Relaxed structures: HfNi2Si2

One point defect at a time was put into HfNi2Si2: Ni vacancy (5-fold site); Hf vacancy. The perfect cell has 40 atoms. Its lattice was held, and the atoms relaxed.

A neutral Ni vacancy (5-fold site) in HfNi2Si2 (P4/nmm), 40-atom cell, relaxed in r2SCAN:
{"group": "I4mm", "cell": {"a": 7.401, "c": 19.41}, "sites": [["Hf", "2a", 0, 0, 0.1215], ["Hf", "2a", 0, 0, 0.6213], ["Hf", "4b", 0, 0.5, 0.1235], ["Hf", "8c", 0.2494, 0.2494, 0.3773], ["Ni", "2a", 0, 0, 0.817], ["Ni", "4b", 0, 0.5, 0.3175], ["Ni", "8c", 0.2469, 0.2469, 0.1825], ["Ni", "8d", 0, 0.2484, 0.4998], ["Ni", "8d", 0, 0.2503, 0.9993], ["Si", "2a", 0, 0, 0.4276], ["Si", "2a", 0, 0, 0.9312], ["Si", "4b", 0, 0.5, 0.4321], ["Si", "8c", 0.249, 0.249, 0.0678], ["Si", "8d", 0, 0.242, 0.2538], ["Si", "8d", 0, 0.2501, 0.7488]]}

A neutral Ni vacancy (5-fold site) in HfNi2Si2 (P4/nmm), 40-atom cell, relaxed in PBEsol:
{"group": "I4mm", "cell": {"a": 7.391, "c": 19.322}, "sites": [["Hf", "2a", 0, 0, 0.122], ["Hf", "2a", 0, 0, 0.6223], ["Hf", "4b", 0, 0.5, 0.124], ["Hf", "8c", 0.2495, 0.2495, 0.3766], ["Ni", "2a", 0, 0, 0.8168], ["Ni", "4b", 0, 0.5, 0.3175], ["Ni", "8c", 0.2463, 0.2463, 0.1826], ["Ni", "8d", 0, 0.2475, 0.4994], ["Ni", "8d", 0, 0.2504, 0.9994], ["Si", "2a", 0, 0, 0.4258], ["Si", "2a", 0, 0, 0.9312], ["Si", "4b", 0, 0.5, 0.4322], ["Si", "8c", 0.2494, 0.2494, 0.0677], ["Si", "8d", 0, 0.2405, 0.2547], ["Si", "8d", 0, 0.2505, 0.7487]]}

A neutral Hf vacancy in HfNi2Si2 (P4/nmm), 40-atom cell, relaxed in r2SCAN:
{"group": "I4mm", "cell": {"a": 7.401, "c": 19.41}, "sites": [["Hf", "2a", 0, 0, 0.6185], ["Hf", "4b", 0, 0.5, 0.1228], ["Hf", "8c", 0.2492, 0.2492, 0.378], ["Ni", "2a", 0, 0, 0.3174], ["Ni", "2a", 0, 0, 0.8167], ["Ni", "4b", 0, 0.5, 0.3187], ["Ni", "8c", 0.2483, 0.2483, 0.6824], ["Ni", "8d", 0, 0.249, 0.5007], ["Ni", "8d", 0, 0.2522, 0.999], ["Si", "2a", 0, 0, 0.4321], ["Si", "2a", 0, 0, 0.9318], ["Si", "4b", 0, 0.5, 0.4321], ["Si", "8c", 0.2453, 0.2453, 0.0681], ["Si", "8d", 0, 0.2513, 0.2495], ["Si", "8d", 0, 0.253, 0.7509]]}

A neutral Hf vacancy in HfNi2Si2 (P4/nmm), 40-atom cell, relaxed in PBEsol:
{"group": "I4mm", "cell": {"a": 7.391, "c": 19.322}, "sites": [["Hf", "2a", 0, 0, 0.62], ["Hf", "4b", 0, 0.5, 0.1232], ["Hf", "8c", 0.2491, 0.2491, 0.3775], ["Ni", "2a", 0, 0, 0.3176], ["Ni", "2a", 0, 0, 0.8167], ["Ni", "4b", 0, 0.5, 0.3188], ["Ni", "8c", 0.2487, 0.2487, 0.6822], ["Ni", "8d", 0, 0.2491, 0.5009], ["Ni", "8d", 0, 0.2519, 0.9988], ["Si", "2a", 0, 0, 0.4324], ["Si", "2a", 0, 0, 0.9316], ["Si", "4b", 0, 0.5, 0.4322], ["Si", "8c", 0.2451, 0.2451, 0.0681], ["Si", "8d", 0, 0.2511, 0.2496], ["Si", "8d", 0, 0.2529, 0.7508]]}
